Relaxed structures: RbTaP2O8

In RbTaP2O8, every Ta atom was replaced by V or Nb. Each began in the structure of RbTaP2O8, and the atoms and the lattice relaxed within its symmetry.

RbTaP2O8 (C2/m), relaxed in AM05 (SIESTA):
{"group": "C2/m", "cell": {"a": 8.68, "b": 5.25, "c": 8.55, "beta": 93.41}, "sites": [["O", "4i", 0.1821, 0.5, 0.1321], ["O", "4i", 0.2138, 0, 0.5785], ["O", "8j", 0.0435, 0.2614, 0.3434], ["P", "4i", 0.1423, 0.5, 0.2999], ["Rb", "2a", 0, 0, 0], ["Ta", "2c", 0, 0, 0.5]]}

RbVP2O8 (C2/m), relaxed in PBEsol (VASP):
{"group": "C2/m", "cell": {"a": 8.252, "b": 5.116, "c": 8.308, "beta": 94.32}, "sites": [["O", "4i", 0.183, 0.5, 0.137], ["O", "4i", 0.2156, 0, 0.5636], ["O", "8j", 0.0319, 0.2564, 0.3443], ["P", "4i", 0.1361, 0.5, 0.3067], ["Rb", "2a", 0, 0, 0], ["V", "2c", 0, 0, 0.5]]}

RbVP2O8 (C2/m), relaxed in r2SCAN (VASP):
{"group": "C2/m", "cell": {"a": 8.182, "b": 5.11, "c": 8.302, "beta": 94.84}, "sites": [["O", "4i", 0.1815, 0.5, 0.1401], ["O", "4i", 0.2189, 0, 0.5608], ["O", "8j", 0.0287, 0.2573, 0.3437], ["P", "4i", 0.1334, 0.5, 0.3077], ["Rb", "2a", 0, 0, 0], ["V", "2c", 0, 0, 0.5]]}

RbVP2O8 (C2/m), relaxed in AM05 (SIESTA):
{"group": "C2/m", "cell": {"a": 8.247, "b": 5.132, "c": 8.432, "beta": 94.77}, "sites": [["O", "4i", 0.1822, 0.5, 0.1422], ["O", "4i", 0.2174, 0, 0.5591], ["O", "8j", 0.028, 0.2556, 0.3453], ["P", "4i", 0.134, 0.5, 0.3099], ["Rb", "2a", 0, 0, 0], ["V", "2c", 0, 0, 0.5]]}

RbNbP2O8 (C2/m), relaxed in PBEsol (VASP):
{"group": "C2/m", "cell": {"a": 8.724, "b": 5.25, "c": 8.384, "beta": 92.84}, "sites": [["Nb", "2c", 0, 0, 0.5], ["O", "4i", 0.1818, 0.5, 0.1238], ["O", "4i", 0.2092, 0, 0.5871], ["O", "8j", 0.0499, 0.2628, 0.3431], ["P", "4i", 0.1455, 0.5, 0.295], ["Rb", "2a", 0, 0, 0]]}

RbNbP2O8 (C2/m), relaxed in r2SCAN (VASP):
{"group": "C2/m", "cell": {"a": 8.643, "b": 5.247, "c": 8.367, "beta": 93.52}, "sites": [["Nb", "2c", 0, 0, 0.5], ["O", "4i", 0.1807, 0.5, 0.1269], ["O", "4i", 0.2143, 0, 0.5825], ["O", "8j", 0.0451, 0.2639, 0.341], ["P", "4i", 0.1417, 0.5, 0.2959], ["Rb", "2a", 0, 0, 0]]}

RbNbP2O8 (C2/m), relaxed in AM05 (SIESTA):
{"group": "C2/m", "cell": {"a": 8.686, "b": 5.267, "c": 8.538, "beta": 93.44}, "sites": [["Nb", "2c", 0, 0, 0.5], ["O", "4i", 0.1823, 0.5, 0.1315], ["O", "4i", 0.2137, 0, 0.5788], ["O", "8j", 0.0434, 0.262, 0.3429], ["P", "4i", 0.1419, 0.5, 0.2994], ["Rb", "2a", 0, 0, 0]]}
